Relaxed structures: In3Ga3S2Te4

Sheets with different numbers of layers were taken from layered In3Ga3S2Te4, stacked as in the bulk. Each sheet stands free in vacuum, and its atoms and in-plane lattice relaxed.

In3Ga3S2Te4 (Cm), relaxed in rVV10 (our DFT code):
{"group": "Cm", "cell": {"a": 18.389, "b": 4.11, "c": 10.368, "beta": 104.6}, "sites": [["Ga", "2a", 0.0607, 0.5, 0.0859], ["Ga", "2a", 0.3667, 0.5, 0.5563], ["Ga", "2a", 0.4419, 0, 0.908], ["In", "2a", 0.1302, 0, 0.4477], ["In", "2a", 0.2329, 0, 0.2893], ["In", "2a", 0.2704, 0.5, 0.7111], ["S", "2a", 0.1322, 0, 0.0626], ["S", "2a", 0.3716, 0.5, 0.9371], ["Te", "2a", 0.0255, 0.5, 0.3284], ["Te", "2a", 0.1642, 0, 0.7327], ["Te", "2a", 0.3409, 0.5, 0.2867], ["Te", "2a", 0.4628, 0, 0.6543]]}

A sheet of In3Ga3S2Te4 (Cm), 1 layer, relaxed in HSE06+D3 (VASP):
12
Lattice="4.0046 0 0 -2.0023 11.791 0 0 0 19.1456" pbc="T T F"
Te 0 6.422 6.573
Te 2.002 2.721 7.446
S 2.002 10.015 8.055
Ga 0 4.317 8.182
In 2.002 7.474 8.237
Ga 0 10.59 9.299
Ga 2.002 1.213 9.692
In 0 4.272 10.796
S 0 1.736 10.95
In 2.002 7.494 10.989
Te 0 9.327 11.699
Te 2.002 5.165 12.563

A sheet of In3Ga3S2Te4 (Cm), 1 layer, relaxed in rVV10 (our DFT code):
12
Lattice="4.0899 0 0 -2.0449 11.9407 0 0 0 19.1456" pbc="T T F"
Te 0 6.524 6.528
Te 2.045 2.746 7.389
S 2.045 10.172 8.016
Ga 0 4.364 8.145
In 2.045 7.586 8.232
Ga 0 10.73 9.296
Ga 2.045 1.225 9.686
In 0 4.311 10.803
S 0 1.726 10.983
In 2.045 7.595 11.035
Te 0 9.463 11.755
Te 2.045 5.203 12.615

A sheet of In3Ga3S2Te4 (Cm), 1 layer, relaxed in r2SCAN+D3(BJ) (our DFT code):
12
Lattice="4.0141 0 0 -2.0071 11.7348 0 0 0 19.1456" pbc="T T F"
Te 0 6.398 6.571
Te 2.007 2.708 7.447
S 2.007 9.985 8.058
Ga 0 4.297 8.18
In 2.007 7.44 8.245
Ga 0 10.546 9.3
Ga 2.007 1.202 9.687
In 0 4.249 10.785
S 0 1.707 10.945
In 2.007 7.458 10.994
Te 0 9.295 11.703
Te 2.007 5.123 12.567

A sheet of In3Ga3S2Te4 (Cm), 2 layers, relaxed in HSE06+D3 (VASP):
24
Lattice="4.0068 0 0 -2.0034 11.8007 0 0 0 26.9022" pbc="T T F"
Te 0 6.414 6.496
Te 2.003 2.727 7.391
S 2.003 10.025 7.957
Ga 0 4.323 8.127
In 2.003 7.485 8.145
Ga 0 10.598 9.2
Ga 2.003 1.208 9.625
In 0 4.271 10.742
S 0 1.732 10.887
In 2.003 7.463 10.895
Te 0 9.307 11.579
Te 2.003 5.168 12.503
Te 2.003 11.497 14.401
Te 0 7.784 15.29
S 2.003 3.267 15.904
Ga 2.003 9.394 16.008
In 2.003 0.725 16.07
Ga 0 3.848 17.144
Ga 0 6.264 17.526
In 2.003 9.323 18.624
In 2.003 0.743 18.822
S 2.003 6.788 18.781
Te 0 2.576 19.537
Te 0 10.213 20.391

A sheet of In3Ga3S2Te4 (Cm), 2 layers, relaxed in rVV10 (our DFT code):
24
Lattice="4.1021 0 0 -2.051 11.9588 0 0 0 26.9022" pbc="T T F"
Te 0 6.536 6.541
Te 2.051 2.795 7.456
S 2.051 10.23 7.986
Ga 0 4.411 8.215
In 2.051 7.642 8.208
Ga 0 10.779 9.268
Ga 2.051 1.249 9.731
In 0 4.34 10.879
S 0 1.748 11.041
In 2.051 7.58 11.007
Te 0 9.47 11.69
Te 2.051 5.258 12.68
Te 2.051 11.651 14.244
Te 0 7.841 15.147
S 2.051 3.309 15.77
Ga 2.051 9.491 15.871
In 2.051 0.719 15.962
Ga 0 3.873 17.049
Ga 0 6.312 17.437
In 2.051 9.399 18.533
S 2.051 6.815 18.727
In 2.051 0.727 18.765
Te 0 2.592 19.495
Te 0 10.289 20.342

A sheet of In3Ga3S2Te4 (Cm), 2 layers, relaxed in r2SCAN+D3(BJ) (our DFT code):
24
Lattice="4.0166 0 0 -2.0083 11.743 0 0 0 26.9022" pbc="T T F"
Te 0 6.405 6.52
Te 2.008 2.731 7.419
S 2.008 10.011 7.979
Ga 0 4.32 8.153
In 2.008 7.466 8.179
Ga 0 10.57 9.219
Ga 2.008 1.212 9.647
In 0 4.262 10.76
S 0 1.717 10.91
In 2.008 7.442 10.926
Te 0 9.294 11.6
Te 2.008 5.143 12.536
Te 2.008 11.44 14.377
Te 0 7.724 15.258
S 2.008 3.251 15.887
Ga 2.008 9.33 15.972
In 2.008 0.706 16.062
Ga 0 3.818 17.123
Ga 0 6.211 17.495
In 2.008 9.259 18.579
S 2.008 6.718 18.747
In 2.008 0.726 18.809
Te 0 2.564 19.52
Te 0 10.123 20.366

A sheet of In3Ga3S2Te4 (Cm), 3 layers, relaxed in HSE06+D3 (VASP):
36
Lattice="4.0081 0 0 -2.0041 11.8047 0 0 0 34.6589" pbc="T T F"
Te 0 6.449 6.457
Te 2.004 2.764 7.353
S 2.004 10.064 7.92
Ga 0 4.36 8.092
In 2.004 7.522 8.103
Ga 0 10.636 9.164
Ga 2.004 1.243 9.585
In 0 4.305 10.707
S 0 1.766 10.849
In 2.004 7.497 10.853
Te 0 9.339 11.538
Te 2.004 5.206 12.465
Te 2.004 11.492 14.325
Te 0 7.791 15.234
S 2.004 3.271 15.805
In 2.004 0.73 15.98
Ga 2.004 9.402 15.952
Ga 0 3.849 17.043
Ga 0 6.261 17.458
In 2.004 9.322 18.568
In 2.004 0.705 18.728
S 2.004 6.785 18.717
Te 0 2.551 19.413
Te 0 10.213 20.331
Te 2.004 4.711 22.202
Te 0 0.996 23.087
S 0 8.278 23.698
Ga 2.004 2.605 23.806
In 0 5.738 23.87
Ga 2.004 8.859 24.936
Ga 2.004 11.275 25.318
In 2.004 2.531 26.42
In 0 5.757 26.62
S 0 11.8 26.573
Te 2.004 7.591 27.332
Te 0 3.422 28.186

A sheet of In3Ga3S2Te4 (Cm), 3 layers, relaxed in rVV10 (our DFT code):
36
Lattice="4.1083 0 0 -2.0541 11.9779 0 0 0 34.6589" pbc="T T F"
Te 0 6.563 6.612
Te 2.054 2.825 7.538
S 2.054 10.274 8.056
Ga 0 4.441 8.293
In 2.054 7.681 8.269
Ga 0 10.821 9.338
Ga 2.054 1.274 9.81
In 0 4.37 10.958
S 0 1.777 11.121
In 2.054 7.614 11.065
Te 0 9.499 11.752
Te 2.054 5.304 12.749
Te 2.054 11.671 14.256
Te 0 7.892 15.208
S 2.054 3.347 15.742
In 2.054 0.757 15.939
Ga 2.054 9.542 15.933
Ga 0 3.911 17.018
Ga 0 6.343 17.478
In 2.054 9.438 18.602
In 2.054 0.701 18.736
S 2.054 6.847 18.781
Te 0 2.591 19.423
Te 0 10.354 20.404
Te 2.054 4.789 21.934
Te 0 0.975 22.842
S 0 8.412 23.46
Ga 2.054 2.628 23.561
In 0 5.821 23.647
Ga 2.054 8.979 24.738
Ga 2.054 11.421 25.129
In 2.054 2.533 26.222
S 0 11.926 26.416
In 0 5.829 26.45
Te 2.054 7.693 27.181
Te 0 3.429 28.025

A sheet of In3Ga3S2Te4 (Cm), 3 layers, relaxed in r2SCAN+D3(BJ) (our DFT code):
36
Lattice="4.0177 0 0 -2.0089 11.7465 0 0 0 34.6589" pbc="T T F"
Te 0 6.442 6.477
Te 2.009 2.768 7.38
S 2.009 10.051 7.938
Ga 0 4.357 8.112
In 2.009 7.506 8.134
Ga 0 10.609 9.179
Ga 2.009 1.249 9.608
In 0 4.3 10.719
S 0 1.754 10.871
In 2.009 7.478 10.881
Te 0 9.329 11.557
Te 2.009 5.183 12.495
Te 2.009 11.447 14.325
Te 0 7.746 15.226
S 2.009 3.267 15.806
Ga 2.009 9.352 15.942
In 2.009 0.724 15.998
Ga 0 3.832 17.039
Ga 0 6.221 17.451
In 2.009 9.27 18.551
In 2.009 0.702 18.742
S 2.009 6.726 18.71
Te 0 2.556 19.416
Te 0 10.139 20.336
Te 2.009 4.687 22.179
Te 0 0.968 23.057
S 0 8.239 23.687
Ga 2.009 2.575 23.77
In 0 5.694 23.864
Ga 2.009 8.806 24.922
Ga 2.009 11.2 25.293
In 2.009 2.502 26.378
S 0 11.708 26.545
In 0 5.714 26.611
Te 2.009 7.553 27.32
Te 0 3.366 28.165
